Relaxed structures: In2Si2O7

In In2Si2O7, one In atom in 6 was replaced by Zn or Pb. All runs used one cell of 33 atoms, in which the atoms and the lattice relaxed.

Zn substituting for In in In2Si2O7 (C2/m), 1 in 6, spin-polarized, relaxed in r2SCAN:
{"group": "C2", "cell": {"a": 12.687, "b": 8.595, "c": 7.19, "beta": 93.81}, "sites": [["In", "2b", 0, 0.9776, 0.5], ["In", "4c", 0.1639, 0.4724, 0.172], ["In", "4c", 0.1657, 0.8586, 0.1645], ["O", "2a", 0, 0.1694, 0], ["O", "4c", 0.0041, 0.5071, 0.2776], ["O", "4c", 0.0054, 0.8209, 0.2712], ["O", "4c", 0.0563, 0.1725, 0.6664], ["O", "4c", 0.1081, 0.6631, 0.9981], ["O", "4c", 0.16, 0.323, 0.4002], ["O", "4c", 0.1604, 0.0103, 0.3968], ["O", "4c", 0.1683, 0.6685, 0.667], ["O", "4c", 0.171, 0.0109, 0.9343], ["O", "4c", 0.1734, 0.3233, 0.9394], ["O", "4c", 0.2258, 0.6665, 0.3324], ["Si", "4c", 0.0631, 0.6632, 0.78], ["Si", "4c", 0.1042, 0.1689, 0.8818], ["Si", "4c", 0.2281, 0.1676, 0.451], ["Zn", "2b", 0, 0.3594, 0.5]]}

Zn substituting for In in In2Si2O7 (C2/m), 1 in 6, spin-polarized, relaxed in PBEsol:
{"group": "C2", "cell": {"a": 12.664, "b": 8.618, "c": 7.195, "beta": 93.29}, "sites": [["In", "2b", 0, 0.9774, 0.5], ["In", "4c", 0.1633, 0.4721, 0.1721], ["In", "4c", 0.166, 0.859, 0.1641], ["O", "2a", 0, 0.1655, 0], ["O", "4c", 0.0038, 0.5064, 0.2773], ["O", "4c", 0.006, 0.8222, 0.2705], ["O", "4c", 0.0577, 0.1717, 0.6642], ["O", "4c", 0.1074, 0.6635, 0.9998], ["O", "4c", 0.1585, 0.3244, 0.4017], ["O", "4c", 0.1606, 0.0094, 0.3969], ["O", "4c", 0.1688, 0.6712, 0.6674], ["O", "4c", 0.1723, 0.0093, 0.933], ["O", "4c", 0.173, 0.3236, 0.9392], ["O", "4c", 0.2265, 0.6667, 0.3309], ["Si", "4c", 0.0623, 0.6637, 0.7811], ["Si", "4c", 0.105, 0.1677, 0.8804], ["Si", "4c", 0.2268, 0.1683, 0.4521], ["Zn", "2b", 0, 0.359, 0.5]]}

Zn substituting for In in In2Si2O7 (C2/m), 1 in 6, spin-polarized, relaxed in HSE06:
{"group": "C2", "cell": {"a": 12.679, "b": 8.686, "c": 7.142, "beta": 92.89}, "sites": [["In", "2b", 0, 0.9754, 0.5], ["In", "4c", 0.1611, 0.4752, 0.1738], ["In", "4c", 0.1662, 0.8558, 0.1664], ["O", "2a", 0, 0.1622, 0], ["O", "4c", 0.0042, 0.5104, 0.2749], ["O", "4c", 0.0064, 0.8204, 0.2717], ["O", "4c", 0.0504, 0.1677, 0.6794], ["O", "4c", 0.1095, 0.6656, 0.9972], ["O", "4c", 0.1577, 0.3216, 0.4008], ["O", "4c", 0.1598, 0.0124, 0.3969], ["O", "4c", 0.1662, 0.6711, 0.6593], ["O", "4c", 0.1727, 0.3215, 0.946], ["O", "4c", 0.1741, 0.0102, 0.9416], ["O", "4c", 0.2338, 0.6666, 0.3277], ["Si", "4c", 0.0625, 0.6645, 0.7804], ["Si", "4c", 0.1102, 0.1658, 0.8863], ["Si", "4c", 0.2267, 0.1691, 0.4506], ["Zn", "2b", 0, 0.3666, 0.5]]}

Pb substituting for In in In2Si2O7 (C2/m), 1 in 6, spin-polarized, relaxed in r2SCAN:
{"group": "C2", "cell": {"a": 12.692, "b": 8.694, "c": 7.329, "beta": 94.73}, "sites": [["In", "2b", 0, 0.9746, 0.5], ["In", "4c", 0.1677, 0.8608, 0.1727], ["In", "4c", 0.1721, 0.4777, 0.158], ["O", "2a", 0, 0.1775, 0], ["O", "4c", 0.005, 0.8218, 0.274], ["O", "4c", 0.0126, 0.5126, 0.2377], ["O", "4c", 0.0582, 0.1613, 0.6707], ["O", "4c", 0.1155, 0.6772, 0.9947], ["O", "4c", 0.1554, 0.6398, 0.6542], ["O", "4c", 0.1615, 0.0111, 0.3973], ["O", "4c", 0.1708, 0.0166, 0.9463], ["O", "4c", 0.1723, 0.3265, 0.929], ["O", "4c", 0.1744, 0.3178, 0.378], ["O", "4c", 0.2242, 0.667, 0.3364], ["Pb", "2b", 0, 0.369, 0.5], ["Si", "4c", 0.0614, 0.667, 0.7875], ["Si", "4c", 0.1028, 0.1706, 0.8854], ["Si", "4c", 0.2362, 0.1616, 0.4468]]}

Pb substituting for In in In2Si2O7 (C2/m), 1 in 6, spin-polarized, relaxed in PBEsol:
{"group": "C2", "cell": {"a": 12.695, "b": 8.71, "c": 7.333, "beta": 94.41}, "sites": [["In", "2b", 0, 0.9744, 0.5], ["In", "4c", 0.1678, 0.8608, 0.1727], ["In", "4c", 0.1719, 0.4775, 0.1583], ["O", "2a", 0, 0.177, 0], ["O", "4c", 0.0055, 0.823, 0.2733], ["O", "4c", 0.0125, 0.5117, 0.2383], ["O", "4c", 0.059, 0.1609, 0.6692], ["O", "4c", 0.1147, 0.6769, 0.9964], ["O", "4c", 0.1554, 0.641, 0.654], ["O", "4c", 0.1614, 0.0104, 0.3975], ["O", "4c", 0.1713, 0.0153, 0.9458], ["O", "4c", 0.1725, 0.3271, 0.9291], ["O", "4c", 0.1736, 0.319, 0.3797], ["O", "4c", 0.2248, 0.6669, 0.3346], ["Pb", "2b", 0, 0.3687, 0.5], ["Si", "4c", 0.0607, 0.6674, 0.7882], ["Si", "4c", 0.1035, 0.1701, 0.8847], ["Si", "4c", 0.2355, 0.162, 0.4477]]}

Pb substituting for In in In2Si2O7 (C2/m), 1 in 6, spin-polarized, relaxed in HSE06:
{"group": "C2", "cell": {"a": 12.707, "b": 8.703, "c": 7.305, "beta": 94.6}, "sites": [["In", "2b", 0, 0.9749, 0.5], ["In", "4c", 0.168, 0.86, 0.1721], ["In", "4c", 0.1714, 0.4781, 0.1588], ["O", "2a", 0, 0.1746, 0], ["O", "4c", 0.0052, 0.822, 0.2745], ["O", "4c", 0.0124, 0.5136, 0.2423], ["O", "4c", 0.0585, 0.1613, 0.6706], ["O", "4c", 0.1143, 0.6765, 0.9953], ["O", "4c", 0.1563, 0.6429, 0.6554], ["O", "4c", 0.1617, 0.0116, 0.3955], ["O", "4c", 0.1716, 0.0162, 0.9465], ["O", "4c", 0.1721, 0.3253, 0.9313], ["O", "4c", 0.1732, 0.3179, 0.3787], ["O", "4c", 0.2245, 0.667, 0.3365], ["Pb", "2b", 0, 0.3671, 0.5], ["Si", "4c", 0.0611, 0.6676, 0.7868], ["Si", "4c", 0.1032, 0.1695, 0.886], ["Si", "4c", 0.2355, 0.1622, 0.4462]]}
